Relaxed structures: Ta2NbN3

One point defect at a time was put into Ta2NbN3: N vacancy (next to 2 Nb and 3 Ta); Nb vacancy (3-fold site); Nb vacancy (6-fold site). The perfect cell has 36 atoms. Its lattice was held, and the atoms relaxed.

A neutral N vacancy (next to 2 Nb and 3 Ta) in Ta2NbN3 (P3), 36-atom cell, relaxed in r2SCAN:
35
Lattice="2.6041 -4.5105 -5.8184 -5.2083 0 -5.8184 2.6041 4.5105 -5.8184" pbc="T T T"
N 2.058 0.006 -14.606
N -1.002 -1.763 -14.53
Ta 0.026 -0.001 -14.52
N -1.014 1.757 -14.525
N -1.011 -1.75 -11.648
Nb 0.071 0.004 -11.65
Nb 5.177 0 -11.643
N -1.027 1.743 -11.646
Ta 0.007 -2.997 -10.201
Nb -2.607 -1.503 -10.19
Nb 2.602 -1.474 -10.168
Ta -2.61 1.502 -10.189
Ta 2.608 1.49 -10.157
Nb 0.006 2.998 -10.202
N 1.577 -2.743 -8.711
N -1.008 -1.765 -8.734
N -3.186 0.009 -8.716
Ta 0.015 0 -8.734
N 2.049 0.009 -8.664
N -1.025 1.753 -8.737
N 1.594 2.736 -8.71
Ta -0.007 -3.035 -7.288
Ta -2.599 -1.51 -7.271
Ta -2.599 1.51 -7.273
Ta -0.003 3.022 -7.29
Ta 2.602 -1.501 -7.249
Ta 2.604 1.501 -7.248
N 1.534 -2.747 -5.821
N -1.02 -1.843 -5.829
N -3.156 0.009 -5.837
Nb -0.028 -0.002 -5.828
N 2.025 0.009 -5.817
N -1.033 1.827 -5.832
N 1.552 2.738 -5.823
Ta -0.016 0.002 -2.899

A neutral N vacancy (next to 2 Nb and 3 Ta) in Ta2NbN3 (P3), 36-atom cell, relaxed in PBEsol:
35
Lattice="2.5916 -4.4888 -5.7885 -5.1833 0 -5.7885 2.5916 4.4888 -5.7885" pbc="T T T"
N -1.002 -1.761 -14.456
Ta 0.023 -0.001 -14.451
N 2.053 0.004 -14.523
N -1.012 1.756 -14.453
N -1.007 -1.74 -11.585
Nb 0.082 0.004 -11.589
Nb 5.152 0 -11.58
N -1.02 1.736 -11.583
Ta 0.007 -2.983 -10.146
Nb -2.594 -1.495 -10.137
Nb 2.588 -1.476 -10.116
Ta -2.597 1.494 -10.136
Ta 2.592 1.486 -10.108
Nb 0.006 2.984 -10.148
N 1.568 -2.723 -8.668
N -1.008 -1.759 -8.69
N -3.166 0.007 -8.673
Ta 0.016 0 -8.689
N -1.021 1.75 -8.693
N 1.582 2.718 -8.668
N 2.048 0.007 -8.631
Ta -0.006 3.005 -7.251
Ta -0.009 -3.015 -7.248
Ta -2.587 -1.502 -7.234
Ta 2.59 -1.494 -7.214
Ta -2.587 1.503 -7.235
Ta 2.592 1.494 -7.213
N 1.527 -2.728 -5.79
N -1.019 -1.828 -5.797
N -3.14 0.007 -5.803
Nb -0.028 -0.001 -5.797
N 2.02 0.006 -5.786
N -1.029 1.817 -5.799
N 1.541 2.721 -5.791
Ta -0.018 0.001 -2.885

A neutral Nb vacancy (3-fold site) in Ta2NbN3 (P3), 36-atom cell, relaxed in r2SCAN:
{"group": "R3", "cell": {"a": 9.021, "c": 17.455}, "sites": [["N", "9b", 0.0667, 0.5341, 0.334], ["N", "9b", 0.069, 0.5354, 0.0006], ["N", "9b", 0.0708, 0.5362, 0.667], ["N", "9b", 0.0733, 0.5376, 0.8321], ["N", "9b", 0.0747, 0.5383, 0.4986], ["N", "9b", 0.0752, 0.5386, 0.168], ["Nb", "3a", 0, 0, 0.3346], ["Nb", "3a", 0, 0, 0.9992], ["Nb", "9b", 0.001, 0.3334, 0.5842], ["Ta", "3a", 0, 0, 0.1667], ["Ta", "3a", 0, 0, 0.4979], ["Ta", "3a", 0, 0, 0.8332], ["Ta", "9b", 0.0001, 0.335, 0.4156], ["Ta", "9b", 0.0004, 0.6655, 0.2511], ["Ta", "9b", 0.0015, 0.6682, 0.7491]]}

A neutral Nb vacancy (3-fold site) in Ta2NbN3 (P3), 36-atom cell, relaxed in PBEsol:
{"group": "R3", "cell": {"a": 8.978, "c": 17.365}, "sites": [["N", "9b", 0.0671, 0.5341, 0.3338], ["N", "9b", 0.0686, 0.535, 0.0005], ["N", "9b", 0.0705, 0.5359, 0.6669], ["N", "9b", 0.0725, 0.537, 0.8323], ["N", "9b", 0.0736, 0.5376, 0.4989], ["N", "9b", 0.074, 0.5377, 0.1679], ["Nb", "3a", 0, 0, 0.3345], ["Nb", "3a", 0, 0, 0.9991], ["Nb", "9b", 0.0012, 0.3335, 0.5842], ["Ta", "3a", 0, 0, 0.1668], ["Ta", "3a", 0, 0, 0.4983], ["Ta", "3a", 0, 0, 0.833], ["Ta", "9b", 0, 0.3349, 0.4157], ["Ta", "9b", 0.0003, 0.6654, 0.251], ["Ta", "9b", 0.0014, 0.668, 0.7492]]}

A neutral Nb vacancy (6-fold site) in Ta2NbN3 (P3), 36-atom cell, relaxed in r2SCAN:
{"group": "R3", "cell": {"a": 9.021, "c": 17.455}, "sites": [["N", "9b", 0.071, 0.2085, 0.3355], ["N", "9b", 0.0721, 0.2048, 0.0007], ["N", "9b", 0.0727, 0.2097, 0.1644], ["N", "9b", 0.0731, 0.2027, 0.6667], ["N", "9b", 0.0748, 0.2039, 0.4985], ["N", "9b", 0.0752, 0.2056, 0.8344], ["Nb", "3a", 0, 0, 0.5818], ["Nb", "3a", 0, 0, 0.9189], ["Nb", "9b", 0.0018, 0.6647, 0.0012], ["Ta", "3a", 0, 0, 0.089], ["Ta", "3a", 0, 0, 0.4101], ["Ta", "3a", 0, 0, 0.7503], ["Ta", "9b", 0.0009, 0.6639, 0.8318], ["Ta", "9b", 0.0023, 0.3409, 0.9169], ["Ta", "9b", 0.0025, 0.3357, 0.4165]]}

A neutral Nb vacancy (6-fold site) in Ta2NbN3 (P3), 36-atom cell, relaxed in PBEsol:
{"group": "R3", "cell": {"a": 8.978, "c": 17.365}, "sites": [["N", "9b", 0.0706, 0.2076, 0.6686], ["N", "9b", 0.0717, 0.2086, 0.4979], ["N", "9b", 0.0718, 0.2043, 0.334], ["N", "9b", 0.0726, 0.2022, 0.9999], ["N", "9b", 0.0741, 0.2034, 0.832], ["N", "9b", 0.0742, 0.2046, 0.1677], ["Nb", "3a", 0, 0, 0.2522], ["Nb", "3a", 0, 0, 0.9152], ["Nb", "9b", 0.0019, 0.6645, 0.3343], ["Ta", "3a", 0, 0, 0.0836], ["Ta", "3a", 0, 0, 0.422], ["Ta", "3a", 0, 0, 0.7438], ["Ta", "9b", 0.0012, 0.664, 0.1654], ["Ta", "9b", 0.0025, 0.3404, 0.2502], ["Ta", "9b", 0.0026, 0.3357, 0.7499]]}
